Relaxed structures: In5BN4P2

Biaxial strain was applied to In5BN4P2 in the (0001) plane. Positive strain is tensile. Indices refer to the conventional cell of the ordered crystal (P3m1). The atoms and the rest of the lattice relaxed, so that the only stress is the imposed one.

In5BN4P2 (P3m1), -2% biaxial strain in the (0001) plane, relaxed in PBEsol (VASP):
{"group": "P3m1", "cell": {"a": 3.475, "c": 18.24}, "sites": [["B", "1b", "1/3", "2/3", 0.3625], ["In", "1b", "1/3", "2/3", 0.0244], ["In", "1b", "1/3", "2/3", 0.6504], ["In", "1c", "2/3", "1/3", 0.1846], ["In", "1c", "2/3", "1/3", 0.4913], ["In", "1c", "2/3", "1/3", 0.8099], ["N", "1b", "1/3", "2/3", 0.1401], ["N", "1b", "1/3", "2/3", 0.4472], ["N", "1b", "1/3", "2/3", 0.7687], ["N", "1c", "2/3", "1/3", 0.6086], ["P", "1c", "2/3", "1/3", 0.3235], ["P", "1c", "2/3", "1/3", 0.949]]}

In5BN4P2 (P3m1), -1% biaxial strain in the (0001) plane, relaxed in PBEsol (VASP):
{"group": "P3m1", "cell": {"a": 3.51, "c": 18.139}, "sites": [["B", "1b", "1/3", "2/3", 0.3629], ["In", "1b", "1/3", "2/3", 0.0237], ["In", "1b", "1/3", "2/3", 0.65], ["In", "1c", "2/3", "1/3", 0.1837], ["In", "1c", "2/3", "1/3", 0.4911], ["In", "1c", "2/3", "1/3", 0.8091], ["N", "1b", "1/3", "2/3", 0.1404], ["N", "1b", "1/3", "2/3", 0.448], ["N", "1b", "1/3", "2/3", 0.7691], ["N", "1c", "2/3", "1/3", 0.6093], ["P", "1c", "2/3", "1/3", 0.3235], ["P", "1c", "2/3", "1/3", 0.9493]]}

In5BN4P2 (P3m1), +1% biaxial strain in the (0001) plane, relaxed in PBEsol (VASP):
{"group": "P3m1", "cell": {"a": 3.581, "c": 17.944}, "sites": [["B", "1b", "1/3", "2/3", 0.3637], ["In", "1b", "1/3", "2/3", 0.0224], ["In", "1b", "1/3", "2/3", 0.6491], ["In", "1c", "2/3", "1/3", 0.1821], ["In", "1c", "2/3", "1/3", 0.4906], ["In", "1c", "2/3", "1/3", 0.8076], ["N", "1b", "1/3", "2/3", 0.1408], ["N", "1b", "1/3", "2/3", 0.4496], ["N", "1b", "1/3", "2/3", 0.7697], ["N", "1c", "2/3", "1/3", 0.6106], ["P", "1c", "2/3", "1/3", 0.3238], ["P", "1c", "2/3", "1/3", 0.9499]]}

In5BN4P2 (P3m1), +2% biaxial strain in the (0001) plane, relaxed in PBEsol (VASP):
{"group": "P3m1", "cell": {"a": 3.617, "c": 17.846}, "sites": [["B", "1b", "1/3", "2/3", 0.3642], ["In", "1b", "1/3", "2/3", 0.0217], ["In", "1b", "1/3", "2/3", 0.6486], ["In", "1c", "2/3", "1/3", 0.1813], ["In", "1c", "2/3", "1/3", 0.4904], ["In", "1c", "2/3", "1/3", 0.8069], ["N", "1b", "1/3", "2/3", 0.141], ["N", "1b", "1/3", "2/3", 0.4504], ["N", "1b", "1/3", "2/3", 0.77], ["N", "1c", "2/3", "1/3", 0.6112], ["P", "1c", "2/3", "1/3", 0.324], ["P", "1c", "2/3", "1/3", 0.9502]]}

In5BN4P2 (P3m1), +2% biaxial strain in the (0001) plane, other dimensions held, relaxed in PBEsol (VASP):
{"group": "P3m1", "cell": {"a": 3.617, "c": 18.039}, "sites": [["B", "1b", "1/3", "2/3", 0.3644], ["In", "1b", "1/3", "2/3", 0.0222], ["In", "1b", "1/3", "2/3", 0.6488], ["In", "1c", "2/3", "1/3", 0.1817], ["In", "1c", "2/3", "1/3", 0.4905], ["In", "1c", "2/3", "1/3", 0.8071], ["N", "1b", "1/3", "2/3", 0.1407], ["N", "1b", "1/3", "2/3", 0.4498], ["N", "1b", "1/3", "2/3", 0.7697], ["N", "1c", "2/3", "1/3", 0.6106], ["P", "1c", "2/3", "1/3", 0.3241], ["P", "1c", "2/3", "1/3", 0.9504]]}
